Crystal record: Gd2WO6 (I-42m)

This crystal was derived from Gd2MoO6 (I-42m) by replacing Mo by W.

How was it computed?
We optimised the atoms and lattice with plane-wave PBEsol in VASP, keeping the symmetry. We then ran the hybrid HSE06 (VASP) on the result. For comparison we relaxed it with the machine-learned potential CHGNet 0.3.0.

Computing times, on virtual CPUs of a shared Intel Xeon server
Method | k-points | One run
PBEsol (VASP) | 6×6×6 | 2.3 min on 8 CPUs
r2SCAN (VASP) | 6×6×6 | 3.3 min on 16 CPUs
MVS (VASP) | 6×6×6 | 40 min on 2 CPUs
HSE06 (VASP) | 4×4×4 | 1.9 h on 16 CPUs
CHGNet 0.3.0 | n/a | under 1 s on 1 CPU
One run is the wall time to compute the 9-atom cell from scratch, at fixed geometry with those k-points, plus any analysis of its bands, orbitals and charges, which differs between methods.

A machine-learned potential finds that this structure, once disturbed, distorts and gains at least 101 meV per atom. Spin-orbit coupling is left out of the properties listed below, though the crystal holds W. PBEsol: Without U the 4f levels lie too near the Fermi level. HSE06: An open 4f shell can settle in one of several states. The spins were started parallel, and another order may lie lower.

Where are the atoms?
data_Gd2WO6
_symmetry_space_group_name_H-M 'I-42m'
_symmetry_Int_Tables_number 121
_cell_length_a 4.107
_cell_length_b 4.107
_cell_length_c 15.599
_cell_angle_alpha 90
_cell_angle_beta 90
_cell_angle_gamma 90
loop_
_atom_site_label
_atom_site_fract_x
_atom_site_fract_y
_atom_site_fract_z
O1 0 0.5 0.25
O2 0.2565 0.2565 0.4299
W1 0 0 0
Gd1 0 0 0.3164

What does the calculation predict?
Property | Method and value
Band gap (eV) | PBEsol gives 3.27, HSE06 gives 5.22
Formation energy (eV/atom) | PBEsol gives −2.988
Spin moment per atom (μB) | PBEsol gives 1.56, HSE06 gives 1.56
Volume per atom (Å³) | PBEsol gives 14.62, CHGNet 0.3.0 gives 15.19
Bulk modulus (GPa) | CHGNet 0.3.0 gives 109
Harmonic-mean electron mass (m_e) | PBEsol gives 2.145

In PBEsol the valence edge is mainly O p and Gd f; the conduction edge is mainly Gd f.

What is known of its stability?
At 0 K, CHGNet 0.3.0 finds it unstable, with imaginary vibration in a supercell of 36 atoms (down to 84i cm⁻¹).